Relaxed structures: Sn2GeSi

One point defect at a time was put into Sn2GeSi: Si vacancy; Si-on-Ge antisite. The perfect cell has 32 atoms. Its lattice was held, and the atoms relaxed.

A neutral Si vacancy in Sn2GeSi (P-4m2), 32-atom cell, relaxed in r2SCAN (VASP):
{"group": "I-42m", "cell": {"a": 12.153, "c": 12.103}, "sites": [["Ge", "16j", 0.0051, 0.2435, 0.7586], ["Si", "2b", 0, 0, 0.5], ["Si", "4c", 0, 0.5, 0], ["Si", "8i", 0.2479, 0.2479, 0.9965], ["Sn", "8i", 0.1061, 0.1061, 0.9056], ["Sn", "8i", 0.1255, 0.1255, 0.3733], ["Sn", "16j", 0.1257, 0.3721, 0.6251]]}

A neutral Si vacancy in Sn2GeSi (P-4m2), 32-atom cell, relaxed in PBEsol (GPAW):
{"group": "I-42m", "cell": {"a": 12.132, "c": 12.045}, "sites": [["Ge", "16j", 0.0058, 0.243, 0.7589], ["Si", "2b", 0, 0, 0.5], ["Si", "4c", 0, 0.5, 0], ["Si", "8i", 0.2467, 0.2467, 0.9955], ["Sn", "8i", 0.1037, 0.1037, 0.9067], ["Sn", "8i", 0.1258, 0.1258, 0.3734], ["Sn", "16j", 0.1262, 0.3721, 0.6251]]}

A neutral Si-on-Ge antisite in Sn2GeSi (P-4m2), 32-atom cell, relaxed in r2SCAN (VASP):
{"group": "I-42m", "cell": {"a": 12.153, "c": 12.103}, "sites": [["Ge", "2a", 0, 0, 0], ["Ge", "4c", 0, 0.5, 0], ["Ge", "8i", 0.2496, 0.2496, 0.4999], ["Si", "2b", 0, 0, 0.5], ["Si", "16j", 0, 0.2496, 0.2505], ["Sn", "8i", 0.1234, 0.1234, 0.3745], ["Sn", "8i", 0.1252, 0.1252, 0.8728], ["Sn", "16j", 0.125, 0.3747, 0.1274]]}

A neutral Si-on-Ge antisite in Sn2GeSi (P-4m2), 32-atom cell, relaxed in PBEsol (GPAW):
{"group": "I-42m", "cell": {"a": 12.132, "c": 12.045}, "sites": [["Ge", "2a", 0, 0, 0], ["Ge", "4c", 0, 0.5, 0], ["Ge", "8i", 0.2495, 0.2495, 0.4999], ["Si", "2b", 0, 0, 0.5], ["Si", "16j", 0, 0.2495, 0.2505], ["Sn", "8i", 0.1233, 0.1233, 0.3745], ["Sn", "8i", 0.1253, 0.1253, 0.8729], ["Sn", "16j", 0.125, 0.3747, 0.1274]]}
